Relaxed structures: ZrO2

Films of ZrO2 with (010) faces were cut to different thicknesses. Each has the bulk's composition, and bare surfaces. The in-plane lattice was held at the bulk's, and all atoms relaxed.

ZrO2 (P21/c), relaxed in LDA (Quantum ESPRESSO):
{"group": "P2_1/c", "cell": {"a": 5.081, "b": 5.18, "c": 5.234, "beta": 99.46}, "sites": [["O", "4e", 0.0734, 0.1573, 0.8363], ["O", "4e", 0.4477, 0.7418, 0.9817], ["Zr", "4e", 0.2777, 0.0423, 0.2095]]}

The (010) surface of ZrO2 (P21/c), 5.2 Å film, relaxed in LDA (Quantum ESPRESSO):
12
Lattice="5.2342 0.0003 0 -0.8352 5.0116 0 0 0 17.7524" pbc="T T F"
Zr 3.644 3.608 6.805
O 0.153 4.445 6.836
O 2.252 2.3 7.542
O 4.703 2.247 7.722
O 2.791 4.723 8.106
Zr 0.964 3.535 8.521
Zr 3.435 1.477 9.232
O 1.608 0.289 9.646
O -0.304 2.765 10.03
O 2.147 2.712 10.211
O 4.246 0.567 10.916
Zr 0.755 1.404 10.947

The (010) surface of ZrO2 (P21/c), 7.8 Å film, relaxed in LDA (Quantum ESPRESSO):
18
Lattice="5.2342 0.0003 0 -0.8352 5.0116 0 0 0 20.3478" pbc="T T F"
Zr 3.621 3.566 6.78
O 0.104 4.452 6.856
O 2.222 2.318 7.562
O 4.706 2.263 7.764
O 2.724 4.747 7.983
Zr 0.923 3.595 8.561
Zr 3.42 1.432 9.172
O 1.646 0.354 9.638
O -0.402 2.813 10.151
O 2.215 2.813 10.196
O 4.263 0.354 10.71
Zr 0.803 1.432 11.176
Zr 3.54 3.596 11.787
O 0.107 4.747 12.365
O 2.089 2.263 12.584
O 4.839 2.319 12.786
O 2.721 4.453 13.492
Zr 1.004 3.566 13.568

The (010) surface of ZrO2 (P21/c), 10.4 Å film, relaxed in LDA (Quantum ESPRESSO):
24
Lattice="5.2342 0.0003 0 -0.8352 5.0116 0 0 0 22.9432" pbc="T T F"
Zr 3.637 3.583 6.779
O 0.113 4.474 6.879
O 2.237 2.335 7.572
O 4.724 2.271 7.747
O 2.736 4.753 7.986
Zr 0.934 3.597 8.576
Zr 3.446 1.445 9.159
O 1.678 0.36 9.645
O -0.368 2.792 10.151
O 2.23 2.8 10.232
O 4.306 0.357 10.655
Zr 0.851 1.386 11.224
Zr 3.548 3.626 11.719
O 0.093 4.655 12.288
O 2.168 2.212 12.711
O 4.767 2.22 12.792
O 2.721 4.652 13.298
Zr 0.953 3.567 13.784
Zr 3.465 1.414 14.367
O 1.663 0.259 14.957
O -0.325 2.74 15.197
O 2.162 2.677 15.371
O 4.286 0.538 16.065
Zr 0.762 1.429 16.164
